Relaxed structures: Zr2TaSnSe8

Sheets with different numbers of layers were taken from layered Zr2TaSnSe8, stacked as in the bulk. Each sheet stands free in vacuum, and its atoms and in-plane lattice relaxed.

Zr2TaSnSe8 (Pm), relaxed in rVV10:
{"group": "Pm", "cell": {"a": 9.114, "b": 3.764, "c": 9.115, "beta": 95.35}, "sites": [["Se", "1a", 0.1941, 0, 0.5383], ["Se", "1a", 0.2954, 0, 0.9651], ["Se", "1a", 0.7287, 0, 0.0234], ["Se", "1a", 0.7879, 0, 0.4795], ["Se", "1b", 0.0579, 0.5, 0.1952], ["Se", "1b", 0.4417, 0.5, 0.2898], ["Se", "1b", 0.5406, 0.5, 0.719], ["Se", "1b", 0.9538, 0.5, 0.7897], ["Sn", "1b", 0.7471, 0.5, 0.2563], ["Ta", "1a", 0.011, 0, 0.9948], ["Zr", "1a", 0.4913, 0, 0.5007], ["Zr", "1b", 0.2504, 0.5, 0.7481]]}

Zr2TaSnSe8 (Pm), relaxed in r2SCAN+D3(BJ)-ATM:
{"group": "Pm", "cell": {"a": 9.065, "b": 3.713, "c": 9.071, "beta": 93.5}, "sites": [["Se", "1a", 0.1987, 0, 0.5414], ["Se", "1a", 0.2898, 0, 0.9639], ["Se", "1a", 0.7283, 0, 0.0327], ["Se", "1a", 0.7883, 0, 0.4698], ["Se", "1b", 0.0506, 0.5, 0.194], ["Se", "1b", 0.451, 0.5, 0.2907], ["Se", "1b", 0.5382, 0.5, 0.715], ["Se", "1b", 0.9547, 0.5, 0.7934], ["Sn", "1b", 0.7504, 0.5, 0.2555], ["Ta", "1a", 0.0087, 0, 0.9937], ["Zr", "1a", 0.4923, 0, 0.5007], ["Zr", "1b", 0.249, 0.5, 0.7492]]}

A sheet of Zr2TaSnSe8 (Pm), 1 layer, relaxed in r2SCAN+D3(BJ):
12
Lattice="3.7147 0 0 0 13.2115 0 0 0 16.2871" pbc="T T F"
Se 0 4.495 6.529
Se 1.857 0.949 6.629
Se 1.857 7.767 6.572
Se 0 11.072 6.567
Sn 1.857 3.338 8.095
Zr 1.857 9.907 8.142
Ta 0 13.127 8.145
Zr 0 6.65 8.191
Se 0 2.018 9.63
Se 1.857 12.139 9.709
Se 1.857 5.541 9.752
Se 0 8.871 9.752

A sheet of Zr2TaSnSe8 (Pm), 1 layer, relaxed in rVV10:
12
Lattice="3.7609 0 0 0 13.4771 0 0 0 16.2871" pbc="T T F"
Se 0 4.659 6.495
Se 0 11.276 6.541
Se 1.88 0.926 6.6
Se 1.88 7.92 6.553
Sn 1.88 3.43 8.095
Zr 1.88 10.082 8.113
Ta 0 13.393 8.142
Zr 0 6.792 8.218
Se 0 1.993 9.672
Se 1.88 12.354 9.716
Se 1.88 5.706 9.803
Se 0 9.071 9.765

A sheet of Zr2TaSnSe8 (Pm), 1 layer, relaxed in r2SCAN+D3(BJ)-ATM:
12
Lattice="3.7163 0 0 0 13.2183 0 0 0 16.2871" pbc="T T F"
Se 0 4.498 6.531
Se 1.858 0.949 6.63
Se 1.858 7.771 6.573
Se 0 11.078 6.568
Sn 1.858 3.34 8.096
Zr 1.858 9.912 8.14
Ta 0 13.134 8.145
Zr 0 6.654 8.191
Se 0 2.017 9.63
Se 0 8.876 9.75
Se 1.858 12.144 9.709
Se 1.858 5.545 9.751

A sheet of Zr2TaSnSe8 (Pm), 2 layers, relaxed in r2SCAN+D3(BJ):
24
Lattice="3.7107 0 0 0 13.2027 0 0 0 22.4185" pbc="T T F"
Se 0 4.495 6.483
Se 1.855 7.784 6.53
Se 1.855 0.942 6.621
Se 0 11.082 6.558
Sn 1.855 3.334 8.044
Zr 0 6.657 8.139
Zr 1.855 9.911 8.125
Ta 0 13.127 8.159
Se 0 2.036 9.611
Se 1.855 5.547 9.697
Se 0 8.855 9.722
Se 1.855 12.128 9.71
Se 1.855 1.155 12.739
Se 0 4.442 12.704
Se 0 11.096 12.719
Se 1.855 7.562 12.764
Ta 0 6.498 14.244
Zr 1.855 3.3 14.3
Sn 1.855 9.942 14.298
Zr 0 0.049 14.363
Se 1.855 5.542 15.838
Se 0 8.594 15.783
Se 0 2.275 15.916
Se 1.855 12.145 15.934

A sheet of Zr2TaSnSe8 (Pm), 2 layers, relaxed in rVV10:
24
Lattice="3.7604 0 0 0 13.4824 0 0 0 22.4185" pbc="T T F"
Se 0 4.675 6.436
Se 1.88 7.959 6.522
Se 1.88 0.907 6.616
Se 0 11.303 6.567
Sn 1.88 3.427 8.019
Zr 1.88 10.102 8.122
Zr 0 6.808 8.163
Ta 0 13.418 8.204
Se 0 2.026 9.67
Se 1.88 5.714 9.742
Se 0 9.055 9.76
Se 1.88 12.357 9.752
Se 1.88 1.181 12.705
Se 0 4.502 12.654
Se 1.88 7.682 12.705
Se 0 11.391 12.688
Ta 0 6.621 14.183
Zr 1.88 3.345 14.276
Sn 1.88 10.185 14.333
Zr 0 0.054 14.365
Se 1.88 5.64 15.814
Se 0 8.697 15.805
Se 0 2.342 15.921
Se 1.88 12.468 15.982

A sheet of Zr2TaSnSe8 (Pm), 2 layers, relaxed in r2SCAN+D3(BJ)-ATM:
24
Lattice="3.7141 0 0 0 13.2172 0 0 0 22.4185" pbc="T T F"
Se 0 4.501 6.467
Se 1.857 7.792 6.516
Se 0 11.094 6.542
Se 1.857 0.942 6.604
Sn 1.857 3.338 8.027
Zr 0 6.665 8.124
Zr 1.857 9.921 8.108
Ta 0 13.141 8.141
Se 0 2.037 9.593
Se 1.857 5.553 9.681
Se 0 8.866 9.705
Se 1.857 12.142 9.692
Se 0 4.448 12.722
Se 0 11.109 12.735
Se 1.857 1.156 12.756
Se 1.857 7.569 12.782
Zr 1.857 3.303 14.316
Ta 0 6.507 14.264
Sn 1.857 9.953 14.313
Zr 0 0.049 14.38
Se 0 8.604 15.8
Se 0 2.278 15.931
Se 1.857 5.547 15.855
Se 1.857 12.158 15.95
